Relaxed structures from a DFT study of Ga on Zr's site in ZrSiO4 (I41/amd)

They can include metastable forms and reference structures, such as a clean host or a free molecule. Learned potentials proposed many of the starting structures, and made any amorphous part.

A periodic cell (GaO64Si16Zr15, net moment 1 μB), relaxed in HSE06:
96
Lattice="6.6226 -6.6226 5.988 6.6226 6.6226 5.988 -6.6226 -6.6226 5.988" pbc="T T T"
O -1.216 -1.664 2.668
O 1.208 -1.662 2.668
Si -0.004 -1.65 3.749
Zr 3.315 1.655 3.739
O 3.354 -2.868 4.168
O 3.349 -0.445 4.167
O -0.002 -2.86 4.832
O -0.003 -0.428 4.815
Zr -0.001 -4.962 5.247
Si 3.393 -1.655 5.264
O -4.527 -4.971 5.661
O -2.094 -4.965 5.661
O 2.098 -4.965 5.659
O 4.529 -4.989 5.654
O 2.096 1.644 5.654
O 4.53 1.654 5.659
O 2.144 -1.651 6.318
O 4.608 -1.665 6.351
Si -3.31 -4.969 6.738
Si 3.317 -4.974 6.736
Zr -0.003 -1.654 6.738
Si 3.315 1.652 6.734
Zr 6.62 4.938 6.746
Ga 6.612 -1.581 6.99
O 6.628 -3.659 7.071
O 0.004 -6.173 7.151
O 6.626 -6.132 7.16
O 0.002 -3.746 7.163
O 6.625 0.388 7.154
O 6.626 2.829 7.154
O -3.323 -6.188 7.812
O 3.324 -6.189 7.814
O -3.297 -3.76 7.818
O 3.305 -3.761 7.812
O 3.323 0.441 7.814
O 3.307 2.87 7.812
Zr -3.329 -8.275 8.231
Zr 3.313 -8.279 8.237
Si 0.004 -4.966 8.236
Si 6.626 -4.862 8.195
Zr 3.337 -1.661 8.225
Si 6.625 1.608 8.231
O -1.227 -8.237 8.6
O 1.216 -8.249 8.617
O -1.216 -1.67 8.645
O 1.213 -1.664 8.644
O 5.402 -1.651 8.702
O 7.85 -1.643 8.706
O -1.21 -4.993 9.315
O 1.218 -4.989 9.315
O 5.413 -4.902 9.285
O 7.838 -4.903 9.288
O 5.414 1.643 9.314
O 7.84 1.642 9.313
Si -0.014 -8.215 9.657
Zr 3.315 -4.968 9.727
Si -0.001 -1.695 9.723
Zr 3.322 1.648 9.732
Zr 9.92 1.657 9.737
Si 6.625 -1.648 9.758
O 3.254 -9.493 10.153
O 3.278 -7.067 10.158
O 3.294 -2.878 10.152
O 9.947 -2.875 10.155
O 3.302 -0.44 10.154
O 9.957 -0.436 10.154
O -0.138 -9.633 10.52
O 0.007 -7.133 10.812
O 0.003 -2.902 10.812
O 6.625 -2.863 10.833
O -0.011 -0.479 10.814
O 6.622 -0.429 10.829
Zr 0.012 -11.681 11.248
Si 3.221 -8.281 11.249
Zr 0.006 -5.021 11.236
Zr 6.626 -4.953 11.209
Si 3.299 -1.66 11.224
Si 9.948 -1.656 11.225
O 4.536 -4.961 11.642
O 2.101 -4.976 11.654
O 1.998 -8.301 12.326
O 4.468 -8.279 12.307
O 2.082 -1.658 12.305
O 4.516 -1.663 12.296
O 8.729 -1.651 12.298
O 11.161 -1.662 12.308
Si 3.321 -4.966 12.725
Zr 6.625 -1.644 12.698
O 6.608 -6.183 13.142
O 6.651 -3.746 13.152
O 3.334 -6.173 13.811
O 3.316 -3.748 13.803
Zr 3.283 -8.286 14.213
Si 6.654 -4.968 14.213
O 7.858 -5.025 15.296
O 5.437 -4.924 15.307

A periodic cell (GaO64Si16Zr15, charge +1), relaxed in DD-RSH-CAM:
96
Lattice="6.6226 -6.6226 5.988 6.6226 6.6226 5.988 -6.6226 -6.6226 5.988" pbc="T T T"
O -1.196 -1.67 2.675
O 1.22 -1.65 2.696
Si -0.001 -1.66 3.757
Zr 3.313 1.639 3.752
O 3.377 -2.854 4.17
O 3.365 -0.445 4.189
O -0.019 -2.85 4.861
O -0.025 -0.469 4.851
Zr -0.001 -4.973 5.238
Si 3.419 -1.658 5.257
O 4.519 -4.956 5.648
O -4.521 -4.933 5.675
O -2.104 -4.931 5.674
O 2.101 -4.916 5.652
O 2.119 1.638 5.665
O 4.539 1.636 5.659
O 2.183 -1.664 6.326
O 4.62 -1.635 6.348
Si 3.316 -4.939 6.724
Zr 0.142 -1.67 6.731
Si 3.332 1.64 6.74
Si -3.313 -4.94 6.755
Zr 6.658 4.987 6.771
Ga 6.396 -1.695 7.113
O 6.561 0.379 7.123
O 0.036 -6.168 7.151
O 6.629 -6.121 7.17
O -0.013 -3.746 7.18
O 6.613 -3.658 7.156
O 6.633 2.826 7.157
O -3.303 -6.166 7.823
O 3.318 -6.154 7.782
O 3.333 -3.733 7.814
O 3.327 0.432 7.82
O 3.347 2.853 7.807
O -3.33 -3.752 7.863
Zr 3.336 -8.273 8.182
Si 0.018 -4.974 8.242
Si 6.631 -4.886 8.228
Si 6.606 1.586 8.22
Zr -3.291 -8.266 8.257
Zr 3.33 -1.64 8.285
O 1.234 -8.398 8.542
O -1.164 -1.661 8.619
O 7.852 -1.657 8.623
O -1.173 -8.169 8.673
O 1.24 -1.664 8.658
O 5.413 -1.655 8.771
O 1.226 -4.936 9.315
O 5.425 -4.92 9.316
O 7.833 -4.941 9.319
O 5.408 1.633 9.317
O 7.816 1.627 9.304
O -1.164 -5.042 9.354
Si 0.066 -8.476 9.634
Zr 3.325 -4.927 9.712
Si 0.025 -1.661 9.732
Zr 3.296 1.657 9.737
Zr 9.939 1.674 9.726
Si 6.691 -1.656 9.767
O 3.269 -7.025 10.045
O 3.152 -9.46 10.113
O 10.001 -2.868 10.196
O 3.309 -2.848 10.177
O 3.307 -0.436 10.179
O 9.977 -0.444 10.189
O -0.085 -9.688 10.594
O 0.524 -7.249 10.745
O 0.014 -2.871 10.812
O 6.69 -2.861 10.836
O 0.017 -0.473 10.823
O 6.687 -0.448 10.829
Si 3.012 -8.198 11.085
Zr -0.01 -11.6 11.213
Zr 6.627 -4.97 11.232
Zr 0.028 -4.904 11.259
Si 9.985 -1.652 11.258
Si 3.323 -1.642 11.255
O 1.387 -7.904 11.678
O 2.107 -4.973 11.661
O 4.519 -4.998 11.656
O 8.767 -1.65 12.298
O 11.19 -1.652 12.326
O 2.119 -1.649 12.336
O 4.538 -1.649 12.322
O 3.914 -8.269 12.373
Si 3.315 -4.976 12.742
Zr 6.646 -1.657 12.71
O 6.639 -6.222 13.123
O 6.593 -3.796 13.151
O 3.258 -6.175 13.834
O 3.334 -3.751 13.808
Si 6.617 -5.021 14.215
Zr 3.363 -8.268 14.369
O 5.393 -5.095 15.26
O 7.842 -5.049 15.269

A periodic cell (GaO64Si16Zr15, charge -1), relaxed in DD-RSH-CAM:
96
Lattice="6.6226 -6.6226 5.988 6.6226 6.6226 5.988 -6.6226 -6.6226 5.988" pbc="T T T"
O -1.208 -1.659 2.666
O 1.207 -1.657 2.666
Si 0 -1.656 3.742
Zr 3.318 1.659 3.742
O 3.346 -2.863 4.168
O 3.347 -0.45 4.169
O 0.001 -2.863 4.821
O 0.001 -0.449 4.818
Zr 0 -4.979 5.234
Si 3.389 -1.657 5.259
O -4.514 -4.97 5.657
O -2.102 -4.964 5.661
O 2.101 -4.967 5.662
O 4.513 -4.968 5.656
O 2.101 1.651 5.66
O 4.513 1.657 5.658
O 2.155 -1.656 6.318
O 4.6 -1.659 6.336
Si -3.312 -4.969 6.737
Si 3.312 -4.968 6.737
Zr 0 -1.653 6.742
Si 3.311 1.655 6.737
Zr 6.623 4.967 6.728
Ga 6.623 -1.649 6.786
O 0.001 -3.754 7.149
O 6.622 -3.681 7.14
O 6.621 0.375 7.144
O -0.002 -6.167 7.157
O 6.622 -6.126 7.156
O 6.623 2.815 7.156
O -3.314 -6.178 7.814
O 3.316 -6.179 7.813
O -3.313 -3.765 7.815
O 3.311 -3.765 7.815
O 3.316 0.451 7.814
O 3.311 2.865 7.813
Zr -3.299 -8.28 8.238
Zr 3.299 -8.278 8.239
Si 0 -4.959 8.232
Si 6.622 -4.895 8.216
Zr 3.364 -1.657 8.226
Si 6.622 1.588 8.22
O -1.208 -8.277 8.63
O 1.207 -8.272 8.627
O -1.21 -1.658 8.648
O 1.209 -1.656 8.648
O 5.39 -1.656 8.716
O 7.851 -1.655 8.712
O -1.213 -4.953 9.298
O 1.214 -4.955 9.298
O 5.417 -4.932 9.307
O 7.829 -4.932 9.306
O 5.415 1.626 9.308
O 7.83 1.624 9.307
Si 0 -8.282 9.725
Zr 3.307 -4.963 9.73
Si -0.001 -1.658 9.73
Si 6.621 -1.655 9.741
Zr 3.303 1.648 9.73
Zr 9.941 1.649 9.729
O 3.274 -9.486 10.155
O 3.276 -7.073 10.157
O 3.297 -2.868 10.16
O 9.944 -2.868 10.16
O 3.3 -0.445 10.16
O 9.945 -0.445 10.161
O 0.005 -9.534 10.717
O -0.001 -7.048 10.745
O 0.001 -2.868 10.811
O 6.624 -2.864 10.831
O -0.001 -0.448 10.813
O 6.622 -0.447 10.83
Zr 0 -11.531 11.229
Si 3.237 -8.28 11.246
Zr -0.001 -5.03 11.229
Zr 6.621 -4.958 11.224
Si 3.303 -1.657 11.229
Si 9.942 -1.657 11.23
O 2.108 -4.968 11.645
O 4.52 -4.97 11.648
O 2.027 -8.28 12.326
O 4.47 -8.281 12.304
O 2.098 -1.655 12.311
O 4.513 -1.657 12.302
O 8.73 -1.656 12.302
O 11.147 -1.658 12.311
Si 3.311 -4.968 12.724
Zr 6.621 -1.656 12.728
O 6.62 -6.181 13.134
O 6.625 -3.766 13.148
O 3.309 -6.171 13.802
O 3.308 -3.758 13.801
Zr 3.258 -8.278 14.214
Si 6.622 -4.98 14.219
O 5.409 -4.989 15.284
O 7.836 -4.995 15.283

A periodic cell (GaO64Si16Zr15, charge -2, net moment 1 μB), relaxed in DD-RSH-CAM:
96
Lattice="6.6226 -6.6226 5.988 6.6226 6.6226 5.988 -6.6226 -6.6226 5.988" pbc="T T T"
O -1.216 -1.657 2.678
O 1.215 -1.657 2.678
Si 0 -1.657 3.742
Zr 3.318 1.661 3.741
O 3.308 -2.864 4.156
O 3.307 -0.449 4.157
O -0.001 -2.873 4.806
O -0.001 -0.441 4.807
Zr 0 -4.968 5.245
Si 3.285 -1.657 5.245
O -4.509 -4.97 5.653
O -2.099 -4.965 5.667
O 2.099 -4.965 5.667
O 4.509 -4.971 5.654
O 2.1 1.652 5.667
O 4.508 1.656 5.654
O 2.044 -1.657 6.282
O 4.432 -1.656 6.358
Si -3.312 -4.968 6.736
Si 3.311 -4.968 6.737
Zr 0 -1.658 6.749
Si 3.312 1.654 6.737
Zr 6.622 4.966 6.723
Ga 6.623 -1.656 6.751
O 0 -3.763 7.148
O 6.623 -3.844 7.118
O 6.623 0.53 7.117
O 0 -6.17 7.17
O 6.623 -6.235 7.191
O 6.623 2.922 7.191
O -3.315 -6.18 7.806
O 3.314 -6.181 7.806
O -3.31 -3.77 7.819
O 3.309 -3.77 7.819
O 3.308 0.457 7.819
O 3.314 2.867 7.807
Zr -3.311 -8.278 8.231
Zr 3.311 -8.279 8.228
Si 0 -4.958 8.239
Si 6.623 -4.995 8.228
Zr 3.362 -1.657 8.219
Si 6.623 1.681 8.227
O -1.213 -8.28 8.612
O 1.213 -8.281 8.614
O -1.21 -1.656 8.653
O 1.21 -1.657 8.653
O 5.334 -1.657 8.816
O 7.911 -1.657 8.816
O 5.415 -4.972 9.317
O 7.829 -4.972 9.317
O -1.224 -4.939 9.289
O 1.223 -4.938 9.29
O 5.417 1.658 9.316
O 7.829 1.659 9.316
Si -0.001 -8.279 9.707
Zr 3.304 -4.961 9.728
Si 0 -1.657 9.731
Zr 3.305 1.647 9.731
Zr 9.94 1.647 9.732
Si 6.622 -1.657 9.756
O 3.315 -9.485 10.144
O 3.316 -7.073 10.145
O 3.284 -2.881 10.171
O 9.961 -2.88 10.171
O 3.284 -0.433 10.171
O 9.961 -0.434 10.171
O -0.002 -9.572 10.639
O 0 -6.987 10.639
O 0 -2.867 10.808
O 6.622 -2.869 10.848
O 0 -0.446 10.807
O 6.622 -0.445 10.848
Zr -0.001 -11.538 11.243
Si 3.338 -8.279 11.234
Zr 0 -5.021 11.242
Zr 6.624 -4.968 11.23
Si 3.301 -1.656 11.222
Si 9.944 -1.657 11.222
O 2.115 -4.966 11.641
O 4.523 -4.971 11.655
O 2.189 -8.279 12.346
O 4.579 -8.279 12.271
O 2.107 -1.657 12.312
O 4.513 -1.657 12.292
O 8.731 -1.658 12.292
O 11.139 -1.657 12.312
Si 3.311 -4.969 12.725
Zr 6.623 -1.656 12.726
O 6.623 -6.173 13.136
O 6.622 -3.766 13.157
O 3.313 -6.166 13.808
O 3.309 -3.756 13.794
Zr 3.261 -8.28 14.207
Si 6.623 -4.978 14.227
O 5.398 -4.998 15.277
O 7.847 -4.996 15.278

A periodic cell (GaO64Si16Zr15, charge -3), relaxed in DD-RSH-CAM:
96
Lattice="6.6226 -6.6226 5.988 6.6226 6.6226 5.988 -6.6226 -6.6226 5.988" pbc="T T T"
O -1.229 -1.653 2.699
O 1.23 -1.653 2.699
Si 0 -1.651 3.743
Zr 3.321 1.671 3.743
O 3.298 -2.858 4.148
O 3.295 -0.44 4.147
O 0 -2.879 4.789
O 0 -0.421 4.787
Zr 0.002 -4.956 5.25
Si 3.228 -1.649 5.231
O -4.507 -4.962 5.648
O 4.508 -4.962 5.648
O 4.507 1.662 5.649
O -2.099 -4.952 5.674
O 2.1 -4.952 5.675
O 2.1 1.653 5.674
O 1.961 -1.651 6.22
O 4.316 -1.644 6.38
Si -3.316 -4.956 6.736
Si 3.317 -4.956 6.737
Ga 6.623 -1.649 6.737
Si 3.316 1.657 6.737
Zr 6.623 4.973 6.723
Zr 0.001 -1.649 6.752
O 6.623 -3.959 7.094
O 0 -3.758 7.144
O 6.624 0.657 7.095
O 0 -6.162 7.175
O 6.624 -6.315 7.258
O 6.622 3.01 7.251
O -3.32 -6.172 7.799
O 3.32 -6.172 7.8
O -3.311 -3.765 7.825
O 3.312 -3.765 7.825
O 3.311 0.467 7.827
O 3.32 2.873 7.8
Zr -3.316 -8.271 8.227
Zr 3.316 -8.272 8.226
Si 6.623 -5.045 8.244
Si 0.001 -4.949 8.239
Zr 3.377 -1.65 8.22
Si 6.623 1.744 8.243
O -1.218 -8.272 8.597
O 1.218 -8.272 8.597
O -1.215 -1.649 8.66
O 1.216 -1.649 8.66
O 5.281 -1.649 8.921
O 7.964 -1.65 8.921
O 5.413 -4.975 9.327
O 7.833 -4.975 9.327
O -1.234 -4.906 9.272
O 1.234 -4.906 9.273
O 5.413 1.677 9.327
O 7.832 1.677 9.326
Si 0 -8.272 9.687
Zr 3.304 -4.951 9.729
Si 0 -1.649 9.731
Zr 3.301 1.654 9.732
Zr 9.943 1.653 9.734
Si 6.623 -1.65 9.775
O 3.325 -9.481 10.137
O 3.328 -7.062 10.136
O 3.257 -2.882 10.19
O 9.989 -2.883 10.19
O 3.258 -0.416 10.189
O 9.989 -0.416 10.189
O 0 -9.613 10.54
O 0 -6.931 10.542
O 0 -2.865 10.802
O 0 -0.434 10.802
O 6.622 -2.867 10.867
O 6.623 -0.432 10.865
Zr 0 -11.518 11.24
Si 3.395 -8.271 11.219
Zr -0.001 -5.025 11.238
Zr 6.622 -4.966 11.234
Si 3.3 -1.649 11.224
Si 9.946 -1.649 11.223
O 2.116 -4.96 11.636
O 4.523 -4.969 11.662
O 4.662 -8.273 12.209
O 2.11 -1.649 12.32
O 4.514 -1.649 12.288
O 8.732 -1.649 12.287
O 11.136 -1.649 12.319
O 2.307 -8.267 12.368
Si 3.307 -4.965 12.725
Zr 6.623 -1.649 12.726
O 6.623 -6.162 13.13
O 6.623 -3.759 13.162
O 3.312 -6.155 13.815
O 3.303 -3.749 13.789
Zr 3.247 -8.272 14.211
Si 6.623 -4.973 14.226
O 5.389 -5.015 15.26
O 7.856 -5.015 15.261

A periodic cell (GaO64Si16Zr15, net moment 1 μB), relaxed in DD-RSH-CAM:
96
Lattice="6.6226 -6.6226 5.988 6.6226 6.6226 5.988 -6.6226 -6.6226 5.988" pbc="T T T"
O -1.206 -1.667 2.667
O 1.202 -1.666 2.668
Si -0.003 -1.652 3.749
Zr 3.312 1.655 3.74
O 3.358 -2.861 4.17
O 3.347 -0.454 4.17
O -0.001 -2.855 4.83
O -0.002 -0.438 4.814
Zr 0 -4.962 5.246
Si 3.394 -1.656 5.265
O -4.522 -4.979 5.661
O -2.105 -4.965 5.661
O 2.108 -4.965 5.66
O 4.523 -4.993 5.657
O 2.103 1.647 5.655
O 4.523 1.653 5.66
O 2.15 -1.654 6.317
O 4.593 -1.66 6.359
Si -3.313 -4.973 6.737
Si 3.317 -4.976 6.736
Zr -0.002 -1.653 6.739
Si 3.314 1.653 6.734
Zr 6.621 4.93 6.745
Ga 6.612 -1.569 7.028
O 6.628 -3.671 7.078
O 0.004 -6.163 7.152
O 6.625 -6.13 7.154
O 0.001 -3.752 7.159
O 6.624 0.391 7.16
O 6.626 2.82 7.158
O -3.322 -6.183 7.812
O 3.322 -6.184 7.814
O -3.303 -3.769 7.815
O 3.308 -3.77 7.811
O 3.319 0.45 7.814
O 3.309 2.864 7.811
Zr -3.323 -8.277 8.23
Zr 3.314 -8.278 8.235
Si 0.003 -4.961 8.234
Si 6.626 -4.868 8.193
Zr 3.335 -1.661 8.222
Si 6.626 1.607 8.235
O -1.212 -8.226 8.601
O 1.205 -8.23 8.614
O -1.207 -1.67 8.645
O 1.205 -1.667 8.644
O 5.414 -1.647 8.701
O 7.837 -1.642 8.703
O -1.205 -4.987 9.309
O 1.21 -4.982 9.31
O 5.422 -4.91 9.284
O 7.828 -4.911 9.286
O 5.42 1.642 9.314
O 7.832 1.641 9.314
Si -0.01 -8.17 9.651
Zr 3.316 -4.967 9.727
Si 0 -1.696 9.722
Zr 3.314 1.646 9.73
Zr 9.932 1.653 9.735
Si 6.625 -1.649 9.761
O 3.255 -9.485 10.155
O 3.278 -7.076 10.159
O 3.298 -2.872 10.151
O 9.945 -2.87 10.152
O 3.3 -0.448 10.153
O 9.954 -0.446 10.153
O -0.116 -9.606 10.52
O 0.011 -7.11 10.806
O 0.002 -2.895 10.81
O 6.625 -2.858 10.832
O -0.006 -0.485 10.813
O 6.623 -0.441 10.833
Zr 0.007 -11.682 11.249
Zr 0.005 -5.018 11.235
Zr 6.625 -4.961 11.211
Si 3.299 -1.661 11.222
Si 9.948 -1.658 11.222
Si 3.224 -8.281 11.251
O 4.526 -4.965 11.644
O 2.106 -4.974 11.652
O 2.015 -8.296 12.334
O 4.464 -8.279 12.305
O 2.089 -1.661 12.303
O 4.509 -1.662 12.293
O 8.738 -1.655 12.294
O 11.156 -1.664 12.305
Si 3.318 -4.967 12.724
Zr 6.625 -1.649 12.694
O 6.613 -6.179 13.141
O 6.64 -3.758 13.152
O 3.325 -6.168 13.807
O 3.316 -3.756 13.802
Zr 3.287 -8.285 14.21
Si 6.641 -4.973 14.217
O 7.844 -5.019 15.295
O 5.437 -4.95 15.308
